Relaxed structures from a DFT study of Re on La's site in La2O3 (P-3m1)

They can include metastable forms and reference structures, such as a clean host or a free molecule. Learned potentials proposed many of the starting structures, and made any amorphous part.

A periodic cell (La23O36Re, charge +2, net moment 2 μB), relaxed in HSE06:
60
Lattice="7.8705 0 -6.1266 -3.9353 6.8161 -6.1266 3.9353 6.8161 6.1266" pbc="T T T"
O 5.905 5.773 -8.41
O 1.927 5.875 -8.391
O 3.947 9.1 -8.386
La 3.932 4.595 -7.667
La 5.888 7.921 -7.557
La 1.994 8.019 -7.521
O 5.647 3.769 -6.232
O 5.877 10.261 -6.175
O 2.112 3.488 -6.065
O -0.03 6.874 -6.054
O 3.967 6.912 -6.147
O 2.056 10.143 -6.147
O 7.784 6.739 -6.041
La -2.01 5.625 -4.68
La 5.985 12.551 -4.659
La 3.971 2.385 -4.642
La 5.906 5.687 -4.616
La 0.035 8.999 -4.56
La 7.89 9.085 -4.583
La 1.942 5.63 -4.511
La 3.955 9.098 -4.541
O 6.517 1.537 -4.32
Re 8.132 2.433 -4.287
O 7.878 4.275 -3.973
O -0.022 4.528 -3.965
O -2.222 8.085 -3.998
O 7.845 11.344 -3.956
O 3.994 11.385 -3.995
O 3.955 4.605 -3.857
O 1.99 7.912 -3.89
O 5.903 7.966 -3.923
O 9.791 5.661 -2.29
O 1.999 12.493 -2.259
O -0.009 2.24 -2.219
O 3.971 2.282 -2.156
O -0.021 8.975 -2.206
O 7.914 9.069 -2.174
O 6.016 5.69 -2.126
O 3.956 9.13 -2.099
O 1.955 5.575 -1.996
La 0.005 11.335 -1.575
La 3.962 11.425 -1.579
La 1.913 1.095 -1.526
La -0.14 4.497 -1.482
La 4.069 4.607 -1.518
La 1.996 7.922 -1.482
La 9.876 7.912 -1.508
La 5.949 7.991 -1.52
La 7.948 4.525 -1.417
O 0.023 13.276 -0.195
O 3.97 6.801 -0.02
O 1.916 10.261 0.001
O 8.065 6.883 0.073
O 1.364 3.063 0.329
La 1.977 5.704 1.477
La 5.942 5.713 1.509
La 3.953 9.089 1.5
O 3.924 4.48 2.005
O 1.99 7.919 2.114
O 5.961 7.991 2.122

A periodic cell (La23O36Re, charge +1, net moment 1 μB), relaxed in HSE06:
60
Lattice="7.8705 0 -6.1266 -3.9353 6.8161 -6.1266 3.9353 6.8161 6.1266" pbc="T T T"
O 3.985 9.117 -8.603
O 5.898 5.789 -8.446
O 1.965 5.742 -8.229
La 1.954 8.012 -7.758
La 3.961 4.57 -7.661
La 5.93 7.96 -7.588
O 5.691 3.766 -6.251
O 5.834 10.13 -6.252
O 1.94 3.442 -6.075
O 7.79 6.823 -6.095
O 4.116 6.926 -6.144
O 2.11 10.147 -6.14
O -0.042 6.851 -6.016
La -2.017 5.602 -4.696
La 0.171 9.067 -4.664
La 3.916 2.363 -4.576
La 1.889 5.651 -4.58
La 5.856 5.707 -4.649
La 3.992 9.069 -4.587
La 7.905 9.067 -4.556
La 5.945 12.578 -4.58
Re 8.634 2.732 -4.256
O -2.111 8.093 -4.121
O 7.924 4.39 -4.042
O 4.011 11.349 -3.954
O 5.633 1.087 -3.922
O -0.041 4.527 -3.949
O 3.901 4.621 -3.898
O 2.028 7.908 -3.941
O 5.941 7.958 -3.899
O 7.851 11.322 -3.949
O 9.816 5.69 -2.272
O 0.028 9.004 -2.275
O 5.962 5.639 -2.195
O 2.016 12.48 -2.191
O -0.007 2.266 -2.146
O 1.922 5.628 -2.064
O 3.952 9.073 -2.124
O 7.913 9.054 -2.121
O 3.85 2.357 -2.013
La -0.011 11.337 -1.585
La 1.901 1.08 -1.475
La -0.136 4.537 -1.49
La 3.988 4.632 -1.532
La 1.98 7.939 -1.521
La 5.953 7.941 -1.515
La 3.975 11.344 -1.535
La 7.926 4.568 -1.419
La 9.883 7.919 -1.448
O -0.025 13.291 -0.183
O 7.882 6.69 -0.081
O 3.926 6.801 0.013
O 1.929 10.23 0.028
O 1.686 3.304 0.269
La 6.002 5.705 1.547
La 2.094 5.767 1.492
La 3.965 9.101 1.529
O 4.019 4.542 2.047
O 2.006 7.957 2.185
O 5.926 7.963 2.189

A periodic cell (La23O36Re, net moment 2 μB), relaxed in HSE06:
60
Lattice="7.8705 0 -6.1266 -3.9353 6.8161 -6.1266 3.9353 6.8161 6.1266" pbc="T T T"
O 4.001 9.129 -8.627
O 5.902 5.753 -8.402
O 1.966 5.729 -8.258
La 1.972 8.003 -7.755
La 3.949 4.56 -7.659
La 5.925 7.968 -7.642
O 5.652 3.702 -6.256
O 5.835 10.133 -6.252
O 4.057 6.957 -6.187
O 2.128 10.151 -6.177
O 1.929 3.445 -6.075
O 7.803 6.854 -6.112
O 0.002 6.798 -6.047
La -2.013 5.619 -4.669
La 3.915 2.355 -4.567
La 1.886 5.656 -4.576
La 5.863 5.693 -4.648
La 0.117 9.065 -4.627
La 3.974 9.073 -4.614
La 7.895 9.056 -4.578
La 5.942 12.564 -4.601
Re 8.716 2.771 -4.254
O 7.862 4.493 -4.075
O -2.052 7.981 -4.145
O 7.852 11.316 -3.954
O 4.002 11.351 -3.958
O 5.628 1.071 -3.926
O -0.034 4.523 -3.916
O 3.898 4.614 -3.892
O 2.017 7.905 -3.933
O 5.925 7.951 -3.914
O 5.934 5.653 -2.188
O 9.829 5.723 -2.238
O 0.051 9.013 -2.247
O 2.019 12.492 -2.184
O -0.003 2.268 -2.119
O 1.922 5.621 -2.056
O 3.952 9.078 -2.143
O 7.892 9.051 -2.14
O 3.854 2.344 -2.011
La -0.008 11.341 -1.575
La 3.98 4.617 -1.509
La 7.92 4.563 -1.492
La 1.989 7.937 -1.501
La 5.935 7.943 -1.515
La 3.973 11.35 -1.528
La 1.902 1.08 -1.441
La -0.123 4.533 -1.449
La 9.869 7.945 -1.425
O -0.025 13.285 -0.178
O 7.866 6.721 -0.078
O 3.942 6.818 -0.001
O 1.951 10.202 0.017
O 1.774 3.339 0.257
La 2.061 5.74 1.532
La 6.006 5.715 1.535
La 3.954 9.1 1.543
O 4.041 4.556 2.062
O 1.998 7.968 2.202
O 5.915 7.968 2.207

A periodic cell (La23O36Re, charge -1, net moment 3 μB), relaxed in HSE06:
60
Lattice="7.8705 0 -6.1266 -3.9353 6.8161 -6.1266 3.9353 6.8161 6.1266" pbc="T T T"
O 3.963 9.104 -8.581
O 5.909 5.733 -8.36
O 1.978 5.703 -8.292
La 1.982 7.981 -7.753
La 3.947 4.548 -7.664
La 5.923 7.986 -7.693
O 5.628 3.653 -6.258
O 4.018 6.94 -6.187
O 5.837 10.134 -6.243
O 2.114 10.168 -6.177
O 1.921 3.437 -6.085
O 0.045 6.732 -6.085
O 7.829 6.894 -6.127
La 3.914 2.337 -4.563
La -2.003 5.629 -4.642
La 1.887 5.666 -4.577
La 5.857 5.681 -4.639
La 7.888 9.044 -4.597
La 0.084 9.099 -4.623
La 3.96 9.074 -4.625
La 5.944 12.544 -4.618
Re 8.743 2.786 -4.231
O -1.975 7.932 -4.157
O 7.841 4.569 -4.088
O 7.862 11.31 -3.962
O 3.992 11.353 -3.967
O 5.628 1.045 -3.942
O -0.026 4.522 -3.894
O 3.888 4.597 -3.889
O 2.007 7.912 -3.939
O 5.914 7.942 -3.93
O 5.904 5.655 -2.178
O 9.822 5.735 -2.212
O 0.063 9.037 -2.236
O 7.876 9.049 -2.159
O 3.949 9.084 -2.163
O 2.022 12.502 -2.169
O -0.007 2.273 -2.093
O 1.922 5.641 -2.067
O 3.867 2.32 -2.029
La 7.904 4.542 -1.551
La -0.017 11.354 -1.571
La 3.947 4.587 -1.489
La 1.989 7.947 -1.503
La 5.917 7.94 -1.522
La 3.976 11.357 -1.528
La 1.901 1.098 -1.405
La -0.09 4.531 -1.413
La 9.851 7.958 -1.421
O -0.022 13.293 -0.172
O 7.836 6.762 -0.07
O 3.955 6.838 -0.003
O 1.976 10.188 0.018
O 1.892 3.391 0.204
La 2.043 5.71 1.541
La 6.009 5.727 1.536
La 3.947 9.101 1.559
O 4.056 4.584 2.093
O 1.995 7.972 2.21
O 5.901 7.973 2.223

A periodic cell (La23O36Re, charge -2, net moment 2 μB), relaxed in HSE06:
60
Lattice="7.8705 0 -6.1266 -3.9353 6.8161 -6.1266 3.9353 6.8161 6.1266" pbc="T T T"
O 3.889 9.053 -8.557
O 1.979 5.68 -8.303
O 5.911 5.735 -8.34
La 3.947 4.545 -7.667
La 1.977 7.962 -7.75
La 5.899 8.027 -7.729
O 5.603 3.618 -6.256
O 3.972 6.901 -6.158
O 5.833 10.137 -6.227
O 2.093 10.186 -6.173
O 1.911 3.428 -6.099
O 0.029 6.695 -6.092
O 7.849 6.876 -6.12
La 3.91 2.324 -4.571
La -1.988 5.634 -4.634
La 1.886 5.684 -4.581
La 5.849 5.678 -4.644
La 7.889 9.022 -4.61
La 3.941 9.074 -4.642
La 0.048 9.166 -4.613
La 5.952 12.528 -4.625
Re 8.818 2.823 -4.177
O 7.836 4.566 -4.099
O -1.951 7.932 -4.141
O 5.609 1.012 -3.953
O 7.873 11.298 -3.966
O 3.991 11.351 -3.973
O -0.017 4.515 -3.877
O 3.877 4.589 -3.897
O 1.989 7.928 -3.94
O 5.902 7.938 -3.948
O 5.908 5.646 -2.201
O 9.816 5.75 -2.174
O 7.86 9.05 -2.182
O 0.079 9.056 -2.193
O 3.945 9.083 -2.184
O 2.032 12.519 -2.161
O -0.022 2.274 -2.075
O 3.883 2.3 -2.051
O 1.924 5.666 -2.091
La 7.903 4.486 -1.596
La -0.017 11.369 -1.572
La 3.931 4.568 -1.485
La 1.99 7.948 -1.5
La 5.909 7.92 -1.526
La 3.967 11.358 -1.522
La 1.898 1.124 -1.369
La -0.057 4.532 -1.389
La 9.822 7.969 -1.425
O 7.804 6.817 -0.06
O -0.001 13.286 -0.143
O 3.987 6.841 -0.025
O 2.01 10.187 0.032
O 2.019 3.46 0.085
La 2.05 5.658 1.536
La 6.026 5.753 1.53
La 3.938 9.098 1.569
O 4.096 4.627 2.126
O 1.992 7.966 2.211
O 5.888 7.99 2.239

A periodic cell (La23O36Re, charge -3, net moment 1 μB), relaxed in HSE06:
60
Lattice="7.8705 0 -6.1266 -3.9353 6.8161 -6.1266 3.9353 6.8161 6.1266" pbc="T T T"
O 3.912 9.043 -8.579
O 1.986 5.677 -8.327
O 5.913 5.702 -8.313
La 1.997 7.962 -7.754
La 5.912 8.029 -7.754
La 3.94 4.535 -7.67
O 5.572 3.571 -6.257
O 3.92 6.9 -6.164
O 5.835 10.139 -6.221
O 2.126 10.197 -6.216
O 1.912 3.432 -6.106
O 0.044 6.638 -6.113
O 7.835 6.876 -6.132
La 3.92 9.086 -4.652
La 3.917 2.317 -4.562
La -1.971 5.613 -4.625
La 1.887 5.691 -4.567
La 5.837 5.684 -4.642
La 7.885 9.017 -4.624
La -0.032 9.169 -4.604
La 5.962 12.534 -4.644
Re 8.907 2.859 -4.182
O 7.754 4.566 -4.122
O -1.95 7.846 -4.132
O 5.633 1.016 -3.954
O 5.886 7.948 -3.968
O 7.871 11.297 -3.977
O 3.991 11.368 -3.991
O 3.872 4.584 -3.887
O 1.995 7.917 -3.922
O 0 4.504 -3.842
O 5.9 5.662 -2.205
O 3.943 9.099 -2.201
O 7.845 9.055 -2.207
O 2.032 12.528 -2.155
O 1.922 5.657 -2.066
O 9.796 5.779 -2.138
O 0.102 9.059 -2.149
O -0.013 2.273 -2.049
O 3.891 2.289 -2.037
La 7.903 4.463 -1.64
La -0.048 11.373 -1.609
La 3.942 4.562 -1.467
La 2.004 7.945 -1.494
La 5.897 7.93 -1.532
La 3.969 11.369 -1.527
La 1.897 1.115 -1.352
La -0.057 4.529 -1.369
La 9.808 7.991 -1.42
O 0.004 13.28 -0.145
O 4.033 6.873 -0.05
O 7.782 6.899 -0.035
O 2.049 10.171 0.048
O 2.078 3.483 0.077
La 1.995 5.597 1.538
La 6.023 5.773 1.527
La 3.927 9.091 1.579
O 4.12 4.655 2.12
O 1.986 7.986 2.232
O 5.886 8.001 2.267

A periodic cell (La23O36Re, charge -4, net moment 2 μB), relaxed in HSE06:
60
Lattice="7.8705 0 -6.1266 -3.9353 6.8161 -6.1266 3.9353 6.8161 6.1266" pbc="T T T"
O 1.863 5.707 -8.311
O 6.016 5.83 -8.238
La 2.19 8.019 -7.697
La 3.973 4.622 -7.623
La 5.951 8.048 -7.571
O 4.057 9.29 -7.022
O 5.74 3.725 -6.332
O 3.859 6.601 -6.075
O 6.453 10.316 -5.995
O -0.265 6.889 -5.945
O 5.865 1.052 -5.009
La 3.923 9.052 -4.675
La -0.081 9.179 -4.666
La 3.919 2.283 -4.642
La 5.853 5.594 -4.647
La 1.897 5.698 -4.636
La 7.936 9.058 -4.562
La 6.079 12.366 -4.625
La -2.027 5.865 -4.512
Re 7.584 1.499 -4.07
O 1.948 7.98 -4.051
O 3.99 11.302 -4.074
O 3.824 4.487 -3.995
O 7.918 4.905 -3.952
O 5.899 7.945 -4.043
O -0.05 4.547 -3.899
O -2.236 8.285 -3.813
O 8.011 11.279 -3.827
O 4.027 2.11 -2.292
O 5.79 5.699 -2.282
O 0.019 9.065 -2.272
O 2.097 12.492 -2.289
O 1.929 5.715 -2.236
O 3.933 9.088 -2.205
O 0.022 2.296 -2.108
O 7.876 9.033 -2.069
O 9.851 5.745 -2.027
La 3.898 4.467 -1.575
La 7.798 4.665 -1.649
La 1.954 7.958 -1.551
La 3.933 11.317 -1.573
La 1.982 1.109 -1.491
La 5.881 7.918 -1.546
La 0.089 11.369 -1.501
La 0.01 4.54 -1.431
La 9.905 8.018 -1.347
O 2.242 3.495 -0.208
O 7.507 6.68 -0.156
O 0.323 13.315 -0.17
O 0.135 6.95 -0.059
O 2.03 10.133 -0.078
O 3.917 6.875 -0.018
O 5.8 10.259 0.012
O 5.544 3.578 0.053
La 5.905 5.667 1.447
La 3.937 9.135 1.526
La 2.009 5.755 1.552
O 3.898 4.606 2.226
O 2.051 7.972 2.243
O 5.879 7.985 2.154

A periodic cell (La23O36Re, charge +4), relaxed in DD-RSH-CAM:
60
Lattice="7.8705 0 -6.1266 -3.9353 6.8161 -6.1266 3.9353 6.8161 6.1266" pbc="T T T"
O 5.265 8.285 -10.017
O 5.929 5.696 -8.429
O 1.827 5.827 -8.288
La 3.812 4.689 -7.738
La 5.83 7.812 -7.523
La 1.885 8.086 -7.523
O 3.936 9.087 -7.19
O 2.182 3.409 -6.124
O 7.82 6.447 -6.106
O 4.178 6.459 -6.066
O -0.295 7.046 -6.105
O 6.092 10.612 -6.068
O 7.849 0.73 -5.983
O 6.549 3.06 -5.984
Re 7.872 2.272 -4.879
La 3.928 2.237 -4.681
La -1.932 5.688 -4.679
La 2.119 5.554 -4.628
La 6.005 5.697 -4.595
La -0.034 8.992 -4.595
La 3.935 9.088 -4.634
La 7.904 9.282 -4.627
La 5.836 12.575 -4.595
O 0.022 4.583 -4.136
O 4.111 4.483 -3.982
O 2.005 7.886 -4.029
O 5.942 8.016 -4.028
O 3.86 11.361 -4.029
O 7.834 11.542 -3.98
O 6.513 1.521 -3.889
O 7.901 3.824 -3.89
O 0 2.273 -2.44
O 3.937 2.242 -2.304
O 9.811 5.692 -2.304
O 2.034 5.548 -2.211
O 6.102 5.73 -2.162
O -0.056 8.891 -2.163
O 7.953 9.211 -2.21
O 1.82 12.506 -2.211
O 3.935 9.088 -2.073
La 1.935 1.159 -1.668
La -0.001 4.506 -1.667
La 9.874 7.969 -1.668
La 4.124 4.579 -1.615
La 2.004 7.817 -1.596
La 6.001 8.05 -1.594
La -0.064 11.179 -1.614
La 3.802 11.396 -1.594
La 8.028 4.549 -1.396
O 3.831 6.63 0
O 8.215 6.954 0.019
O 1.858 10.408 0.001
O 1.345 3.022 0.143
O 5.472 3.377 0.058
La 1.942 5.704 1.447
La 3.935 9.087 1.378
La 5.719 5.613 1.498
O 1.923 7.949 1.989
O 5.927 7.915 1.99
O 3.797 4.423 2.145

A periodic cell (La23O36Re, charge +3, net moment 1 μB), relaxed in DD-RSH-CAM:
60
Lattice="7.8705 0 -6.1266 -3.9353 6.8161 -6.1266 3.9353 6.8161 6.1266" pbc="T T T"
O 3.976 9.088 -8.521
O 5.94 5.745 -8.421
O 1.903 5.78 -8.318
La 3.931 4.554 -7.718
La 5.908 7.906 -7.552
La 1.963 7.997 -7.543
O 5.535 3.529 -6.339
O 4.048 6.874 -6.173
O 2.109 10.152 -6.177
O 5.814 10.215 -6.164
O 2.066 3.443 -6.129
O 7.808 6.653 -6.073
O 0.017 6.971 -6.057
O 7.913 0.784 -5.73
O 7.931 3.646 -4.779
La 3.943 2.391 -4.71
La -1.904 5.647 -4.655
La 5.867 5.674 -4.694
La 1.978 5.689 -4.576
La 0.045 9.103 -4.628
La 7.905 9.07 -4.644
La 3.956 9.087 -4.538
La 5.838 12.511 -4.518
Re 7.913 1.996 -4.295
O 7.85 11.431 -4.126
O 6.22 1.3 -3.968
O -0.002 4.562 -4.011
O 3.948 4.605 -3.966
O 5.914 7.928 -3.996
O -2.203 8.104 -3.952
O 2.014 7.96 -3.923
O 3.922 11.38 -3.88
O 4.077 2.248 -2.322
O 6.162 5.618 -2.329
O 7.879 9.071 -2.297
O 0.013 2.311 -2.214
O 9.831 5.643 -2.232
O 1.959 5.668 -2.16
O -0.016 9.01 -2.137
O 3.988 9.06 -2.094
O 1.911 12.585 -1.992
La 4.027 4.535 -1.563
La 5.978 7.913 -1.605
La 9.844 8.038 -1.591
La 2.069 1.309 -1.518
La -0.024 4.562 -1.533
La 2.001 7.914 -1.539
La 0.004 11.234 -1.545
La 3.923 11.361 -1.473
La 7.946 4.588 -1.272
O 2.53 3.421 -0.118
O 7.989 6.753 0.026
O 1.963 10.259 -0.008
O 3.975 6.654 0.084
La 2.155 5.667 1.432
La 3.985 9.101 1.495
La 5.905 5.764 1.642
O 2.012 7.921 2.086
O 5.953 8.008 2.152
O 4.024 4.519 2.26

A periodic cell (La23O36Re, charge +2, net moment 2 μB), relaxed in DD-RSH-CAM:
60
Lattice="7.8705 0 -6.1266 -3.9353 6.8161 -6.1266 3.9353 6.8161 6.1266" pbc="T T T"
O 5.906 5.774 -8.418
O 1.926 5.877 -8.394
O 3.946 9.096 -8.381
La 3.935 4.594 -7.668
La 5.89 7.918 -7.56
La 1.997 8.02 -7.521
O 5.647 3.789 -6.232
O 3.975 6.922 -6.15
O 5.869 10.265 -6.177
O 2.122 3.49 -6.061
O 2.057 10.136 -6.145
O 7.784 6.727 -6.034
O -0.036 6.894 -6.047
La -2.013 5.626 -4.679
La 5.984 12.54 -4.66
La 3.963 2.389 -4.65
La 5.914 5.686 -4.618
La 7.889 9.088 -4.579
La 1.941 5.628 -4.508
La 0.04 9.001 -4.548
La 3.957 9.096 -4.54
O 6.526 1.538 -4.328
Re 8.127 2.428 -4.278
O 7.893 4.262 -3.957
O -0.022 4.528 -3.965
O -2.222 8.105 -3.981
O 7.848 11.34 -3.951
O 3.987 11.383 -3.99
O 3.957 4.609 -3.858
O 1.992 7.913 -3.882
O 5.904 7.967 -3.921
O 9.792 5.657 -2.29
O 1.997 12.5 -2.263
O -0.022 2.235 -2.225
O 3.98 2.282 -2.169
O -0.015 8.971 -2.201
O 7.911 9.068 -2.176
O 6.019 5.689 -2.131
O 3.959 9.136 -2.101
O 1.959 5.582 -2
La 0.008 11.334 -1.57
La 3.961 11.433 -1.583
La 1.915 1.109 -1.535
La -0.135 4.498 -1.487
La 4.072 4.606 -1.526
La 2.001 7.927 -1.481
La 9.863 7.901 -1.522
La 5.946 7.99 -1.526
La 7.948 4.518 -1.42
O 0.026 13.265 -0.193
O 3.967 6.793 -0.02
O 1.913 10.269 0.004
O 8.076 6.881 0.075
O 1.322 3.042 0.319
La 1.978 5.702 1.483
La 5.941 5.714 1.508
La 3.948 9.089 1.504
O 3.925 4.482 2.012
O 1.985 7.915 2.111
O 5.955 7.99 2.12

A periodic cell (La23O36Re, charge +1, net moment 1 μB), relaxed in DD-RSH-CAM:
60
Lattice="7.8705 0 -6.1266 -3.9353 6.8161 -6.1266 3.9353 6.8161 6.1266" pbc="T T T"
O 3.988 9.116 -8.601
O 5.899 5.789 -8.454
O 1.964 5.743 -8.225
La 1.955 8.017 -7.762
La 3.965 4.574 -7.662
La 5.933 7.962 -7.587
O 5.691 3.783 -6.254
O 5.826 10.127 -6.256
O 1.938 3.441 -6.071
O 7.789 6.818 -6.096
O 4.138 6.932 -6.141
O 2.111 10.142 -6.14
O -0.052 6.86 -6.009
La -2.024 5.609 -4.697
La 5.861 5.705 -4.653
La 0.177 9.068 -4.66
La 3.912 2.367 -4.571
La 1.888 5.649 -4.576
La 3.995 9.067 -4.591
La 7.904 9.068 -4.556
La 5.942 12.572 -4.577
Re 8.64 2.737 -4.245
O -2.105 8.11 -4.105
O 7.936 4.387 -4.029
O 5.62 1.079 -3.917
O -0.043 4.529 -3.949
O 3.9 4.621 -3.897
O 2.029 7.907 -3.939
O 5.943 7.96 -3.894
O 4.011 11.346 -3.947
O 7.848 11.32 -3.944
O 9.82 5.685 -2.277
O 0.036 9.005 -2.276
O -0.01 2.263 -2.152
O 5.959 5.643 -2.2
O 2.018 12.48 -2.197
O 1.921 5.63 -2.069
O 3.953 9.073 -2.128
O 7.914 9.056 -2.123
O 3.847 2.358 -2.015
La -0.007 11.336 -1.581
La 1.901 1.079 -1.482
La -0.139 4.539 -1.497
La 3.99 4.635 -1.538
La 1.983 7.939 -1.521
La 5.954 7.943 -1.517
La 9.881 7.909 -1.467
La 3.979 11.341 -1.532
La 7.923 4.566 -1.421
O -0.027 13.281 -0.185
O 7.883 6.677 -0.088
O 3.921 6.794 0.013
O 1.926 10.239 0.032
O 1.671 3.298 0.28
La 6.005 5.7 1.543
La 2.097 5.766 1.491
La 3.961 9.103 1.528
O 4.019 4.544 2.053
O 2.002 7.955 2.183
O 5.925 7.961 2.187

A periodic cell (La23O36Re, net moment 2 μB), relaxed in DD-RSH-CAM:
60
Lattice="7.8705 0 -6.1266 -3.9353 6.8161 -6.1266 3.9353 6.8161 6.1266" pbc="T T T"
O 4.005 9.131 -8.625
O 5.903 5.752 -8.406
O 1.965 5.73 -8.257
La 1.971 8.006 -7.762
La 3.952 4.562 -7.662
La 5.926 7.969 -7.643
O 5.647 3.715 -6.256
O 5.832 10.13 -6.252
O 4.064 6.963 -6.189
O 2.129 10.149 -6.178
O 1.924 3.446 -6.074
O 7.802 6.853 -6.112
O -0.001 6.799 -6.044
La -2.014 5.622 -4.664
La 3.908 2.358 -4.563
La 1.882 5.655 -4.571
La 5.867 5.693 -4.646
La 0.119 9.065 -4.62
La 3.974 9.071 -4.612
La 7.897 9.056 -4.573
La 5.939 12.56 -4.595
Re 8.72 2.772 -4.248
O 7.868 4.49 -4.068
O -2.048 7.988 -4.136
O 7.853 11.316 -3.95
O 4.001 11.35 -3.956
O 5.607 1.062 -3.92
O -0.034 4.522 -3.914
O 3.898 4.616 -3.892
O 2.017 7.903 -3.932
O 5.927 7.953 -3.913
O 5.934 5.654 -2.194
O 9.832 5.722 -2.241
O 0.055 9.012 -2.247
O 2.022 12.495 -2.186
O -0.005 2.268 -2.121
O 1.923 5.619 -2.06
O 3.953 9.076 -2.146
O 7.894 9.05 -2.142
O 3.851 2.35 -2.014
La -0.005 11.344 -1.578
La -0.125 4.536 -1.457
La 3.984 4.621 -1.52
La 7.921 4.562 -1.495
La 1.989 7.935 -1.507
La 5.936 7.941 -1.523
La 3.974 11.349 -1.533
La 1.904 1.08 -1.45
La 9.869 7.939 -1.437
O -0.023 13.276 -0.177
O 7.864 6.714 -0.082
O 3.939 6.815 -0.002
O 1.953 10.201 0.018
O 1.768 3.336 0.269
La 2.062 5.739 1.535
La 6.007 5.714 1.54
La 3.951 9.101 1.547
O 4.043 4.558 2.064
O 1.998 7.968 2.204
O 5.913 7.969 2.207

A periodic cell (La23O36Re, charge -1, net moment 3 μB), relaxed in DD-RSH-CAM:
60
Lattice="7.8705 0 -6.1266 -3.9353 6.8161 -6.1266 3.9353 6.8161 6.1266" pbc="T T T"
O 3.962 9.106 -8.575
O 5.913 5.731 -8.366
O 1.979 5.703 -8.289
La 1.981 7.982 -7.758
La 3.954 4.548 -7.668
La 5.917 7.987 -7.691
O 5.624 3.663 -6.254
O 4.018 6.943 -6.187
O 5.841 10.136 -6.242
O 2.11 10.166 -6.177
O 1.914 3.437 -6.085
O 0.046 6.733 -6.083
O 7.827 6.891 -6.128
La 3.908 2.339 -4.561
La -1.996 5.633 -4.641
La 1.883 5.664 -4.573
La 5.859 5.683 -4.638
La 7.891 9.042 -4.591
La 0.083 9.098 -4.613
La 3.959 9.074 -4.631
La 5.941 12.543 -4.607
Re 8.738 2.783 -4.234
O 7.845 4.576 -4.08
O -1.967 7.933 -4.145
O 7.867 11.312 -3.961
O 3.992 11.353 -3.965
O 5.61 1.039 -3.932
O -0.024 4.518 -3.889
O 3.889 4.598 -3.891
O 2.007 7.91 -3.937
O 5.913 7.944 -3.929
O 5.905 5.655 -2.187
O 9.825 5.736 -2.214
O 0.065 9.033 -2.234
O 7.876 9.047 -2.162
O 3.95 9.082 -2.169
O 2.026 12.509 -2.174
O -0.007 2.27 -2.097
O 1.922 5.635 -2.071
O 3.864 2.33 -2.03
La 7.903 4.539 -1.551
La -0.008 11.356 -1.579
La 3.954 4.597 -1.502
La 1.987 7.944 -1.506
La 5.919 7.935 -1.526
La 3.975 11.359 -1.53
La 1.904 1.098 -1.41
La -0.092 4.529 -1.42
La 9.849 7.955 -1.43
O -0.02 13.279 -0.17
O 7.835 6.759 -0.074
O 3.952 6.835 -0.009
O 1.978 10.184 0.018
O 1.894 3.393 0.213
La 2.044 5.712 1.542
La 6.008 5.731 1.539
La 3.943 9.1 1.558
O 4.057 4.586 2.091
O 1.994 7.972 2.216
O 5.9 7.979 2.227

A periodic cell (La23O36Re, charge -2, net moment 2 μB), relaxed in DD-RSH-CAM:
60
Lattice="7.8705 0 -6.1266 -3.9353 6.8161 -6.1266 3.9353 6.8161 6.1266" pbc="T T T"
O 3.883 9.051 -8.549
O 1.984 5.679 -8.303
O 5.916 5.733 -8.343
La 1.964 7.962 -7.758
La 3.955 4.54 -7.671
La 5.899 8.027 -7.732
O 5.6 3.626 -6.247
O 3.967 6.905 -6.159
O 5.834 10.134 -6.228
O 2.09 10.184 -6.174
O 1.907 3.428 -6.095
O 0.027 6.688 -6.09
O 7.851 6.87 -6.118
La 3.908 2.325 -4.562
La -1.979 5.631 -4.627
La 1.886 5.684 -4.575
La 5.844 5.678 -4.641
La 7.89 9.022 -4.603
La 3.939 9.074 -4.639
La 0.045 9.168 -4.606
La 5.95 12.527 -4.619
Re 8.8 2.813 -4.191
O 7.834 4.573 -4.091
O -1.944 7.928 -4.133
O 7.876 11.301 -3.966
O 3.992 11.353 -3.976
O 5.601 1.007 -3.946
O -0.013 4.513 -3.868
O 3.877 4.589 -3.896
O 1.987 7.927 -3.941
O 5.902 7.937 -3.95
O 5.908 5.645 -2.208
O 9.82 5.758 -2.173
O 7.865 9.044 -2.184
O 0.082 9.052 -2.193
O 3.944 9.081 -2.189
O 2.037 12.528 -2.162
O -0.019 2.272 -2.079
O 3.876 2.31 -2.051
O 1.918 5.66 -2.094
La 7.907 4.489 -1.597
La -0.013 11.373 -1.587
La 3.932 4.575 -1.495
La 1.99 7.944 -1.509
La 5.907 7.919 -1.535
La 3.971 11.356 -1.53
La 1.9 1.129 -1.375
La -0.061 4.526 -1.396
La 9.828 7.969 -1.429
O 7.799 6.825 -0.063
O 0.009 13.27 -0.138
O 3.985 6.84 -0.03
O 2.013 10.184 0.031
O 2.027 3.468 0.089
La 2.05 5.655 1.544
La 6.027 5.759 1.537
La 3.934 9.1 1.569
O 4.101 4.63 2.121
O 1.99 7.968 2.219
O 5.887 7.997 2.244
